Relaxed structures: Ge3TiO8

The amount of Bi in Ge3TiO8 was varied, by putting it in place of one Ge atom (site 1 of 2) in cells of 36 and 24 atoms. In each cell the atoms and the lattice relaxed.

Bi substituting for Ge (site 1 of 2) in Ge3TiO8 (C2/m), 11.1% Bi, spin-polarized, relaxed in r2SCAN (VASP):
36
Lattice="4.5185 -2.9662 -4.5248 -4.5058 -2.9707 -4.5091 0.0107 5.9297 -4.5122" pbc="T T T"
O -1.388 -0.023 -10.432
O 0.953 1.535 -9.951
O 0.759 -1.554 -9.803
Ge -0.075 -2.995 -8.965
Ti 0.016 -0.005 -9.031
O -0.728 1.544 -8.259
O -0.933 -4.428 -8.141
O -0.921 -1.545 -8.11
O 3.708 1.467 -8.082
O 1.388 -2.922 -7.684
O -3.171 -0.238 -7.724
O 1.424 2.961 -7.672
O -3.152 3.216 -7.666
O 1.419 0.013 -7.629
Ge 2.279 -4.334 -6.797
Ge -2.259 -1.605 -6.753
Ge 2.27 -1.445 -6.806
Bi -2.244 1.478 -6.768
Ge 2.269 1.48 -6.776
Ge 2.267 4.406 -6.747
O 3.16 -2.901 -5.996
O -1.367 -3.018 -5.866
O -1.336 -0.26 -5.871
O 3.113 0 -5.88
O -1.316 3.194 -5.812
O 0.829 1.494 -5.47
O 0.953 -1.511 -5.409
O -3.672 -1.44 -5.4
O 0.958 4.417 -5.316
Ge 0.095 -2.944 -4.584
Ti -4.504 -2.943 -4.532
Ti 0.006 -0.03 -4.492
Ge 0.009 2.964 -4.514
O -0.939 1.51 -3.712
O -0.826 -1.533 -3.625
O 1.366 -0.068 -3.044

Bi substituting for Ge (site 1 of 2) in Ge3TiO8 (C2/m), 11.1% Bi, spin-polarized, relaxed in PBEsol (VASP):
36
Lattice="4.5219 -2.9754 -4.5298 -4.5076 -2.9794 -4.5129 0.011 5.9413 -4.5125" pbc="T T T"
O -1.388 -0.027 -10.436
O 0.949 1.531 -9.951
O 0.764 -1.55 -9.809
Ge -0.074 -3.008 -8.97
Ti 0.017 -0.009 -9.037
O -0.73 1.532 -8.265
O -0.931 -4.452 -8.152
O -0.915 -1.549 -8.123
O 3.714 1.477 -8.092
O 1.39 -2.931 -7.69
O -3.166 -0.237 -7.732
O 1.419 2.964 -7.673
O -3.155 3.22 -7.665
O 1.422 0.009 -7.638
Ge 2.28 -4.347 -6.798
Ge -2.257 -1.613 -6.763
Ge 2.273 -1.451 -6.81
Bi -2.244 1.479 -6.772
Ge 2.271 1.481 -6.78
Ge 2.268 4.412 -6.751
O 3.166 -2.909 -5.999
O -1.368 -3.029 -5.871
O -1.333 -0.262 -5.879
O 3.122 -0.002 -5.888
O -1.322 3.194 -5.812
O 0.828 1.485 -5.469
O 0.953 -1.507 -5.409
O -3.675 -1.45 -5.401
O 0.954 4.433 -5.314
Ge 0.096 -2.951 -4.591
Ti -4.499 -2.951 -4.537
Ti -0.001 -0.033 -4.494
Ge 0.01 2.968 -4.515
O -0.934 1.504 -3.716
O -0.824 -1.534 -3.631
O 1.365 -0.071 -3.049

Bi substituting for Ge (site 1 of 2) in Ge3TiO8 (C2/m), 16.7% Bi, relaxed in r2SCAN (VASP):
24
Lattice="0.0071 6.0078 0.0116 4.5486 3.0004 -4.5469 -4.5239 -3.0184 -4.5337" pbc="T T T"
O -0.784 4.454 -8.101
O 1.348 6.197 -7.682
O -1.386 -0.015 -5.981
O -1.377 2.99 -5.897
O 3.208 6.178 -5.83
O 0.923 1.544 -5.445
O -3.546 1.452 -5.339
O 0.798 4.459 -5.309
Ti 0.012 -0.009 -4.54
Ge 0.016 2.995 -4.535
O -0.766 1.53 -3.76
O 3.578 4.538 -3.73
O -0.891 4.446 -3.624
O -3.176 -0.188 -3.239
O 1.409 2.999 -3.172
O 1.418 6.005 -3.088
Ge -2.262 -1.509 -2.267
Bi -2.258 1.495 -2.261
Ge 2.274 1.5 -2.273
Ge 2.278 4.504 -2.268
O -1.316 -0.207 -1.387
O 0.815 1.536 -0.968
Ti 0 0 0
Ge 0.004 3.004 0.006

Bi substituting for Ge (site 1 of 2) in Ge3TiO8 (C2/m), 16.7% Bi, relaxed in PBEsol (VASP):
24
Lattice="0.0073 6.0171 0.0135 4.5537 3.0038 -4.5492 -4.5291 -3.0245 -4.538" pbc="T T T"
O -0.78 4.467 -8.108
O 1.35 6.204 -7.689
O -1.388 -0.017 -5.982
O -1.377 2.993 -5.902
O 3.211 6.183 -5.833
O 0.919 1.536 -5.444
O -3.554 1.461 -5.339
O 0.797 4.472 -5.311
Ti 0.012 -0.01 -4.544
Ge 0.016 2.998 -4.537
O -0.765 1.524 -3.763
O 3.586 4.535 -3.735
O -0.887 4.46 -3.629
O -3.179 -0.186 -3.241
O 1.409 3.003 -3.172
O 1.42 6.013 -3.092
Ge -2.265 -1.512 -2.269
Bi -2.261 1.496 -2.262
Ge 2.277 1.502 -2.275
Ge 2.28 4.51 -2.268
O -1.318 -0.208 -1.385
O 0.812 1.53 -0.965
Ti 0 0 0
Ge 0.004 3.009 0.007
